Relaxed structures: MnFe2Co4Pd2

The amount of Ga in MnFe2Co4Pd2 was varied, by putting it in place of one Co atom (next to 9 Co and 3 Pd) in cells of 36 and 9 atoms. In each cell the atoms and the lattice relaxed.

Ga substituting for Co (next to 9 Co and 3 Pd) in MnFe2Co4Pd2 (P3m1), 6.25% Ga, spin-polarized, relaxed in PBEsol (doubtful):
{"group": "P3m1", "cell": {"a": 5.15, "c": 18.499}, "sites": [["Co", "1a", 0, 0, 0.4365], ["Co", "1a", 0, 0, 0.7806], ["Co", "1b", "1/3", "2/3", 0.2281], ["Co", "3d", 0.0014, 0.5007, 0.7807], ["Co", "3d", 0.3437, 0.1718, 0.2283], ["Co", "3d", 0.5011, 0.0023, 0.4384], ["Co", "3d", 0.5012, 0.0024, 0.1235], ["Fe", "1b", "1/3", "2/3", 0.5454], ["Fe", "1b", "1/3", "2/3", 0.8876], ["Fe", "3d", 0.3327, 0.1663, 0.5447], ["Fe", "3d", 0.3338, 0.1669, 0.885], ["Ga", "1a", 0, 0, 0.1209], ["Mn", "1c", "2/3", "1/3", 0.333], ["Mn", "3d", 0.1667, 0.3334, 0.3339], ["Pd", "1c", "2/3", "1/3", 0.0032], ["Pd", "1c", "2/3", "1/3", 0.6626], ["Pd", "3d", 0.1666, 0.3332, 0.6626], ["Pd", "3d", 0.1673, 0.3346, 0.0035]]}

Ga substituting for Co (next to 9 Co and 3 Pd) in MnFe2Co4Pd2 (P3m1), 25% Ga, spin-polarized, relaxed in PBEsol:
9
Lattice="2.66 0 0 -1.33 2.3036 0 0 0 17.9983" pbc="T T T"
Pd 0 0 0.063
Ga 1.33 0.768 2.204
Co 0 1.536 4.159
Mn 0 0 6.006
Co 1.33 0.768 7.885
Fe 0 1.536 9.789
Pd 0 0 11.914
Co 1.33 0.768 14.07
Fe 0 1.536 15.903
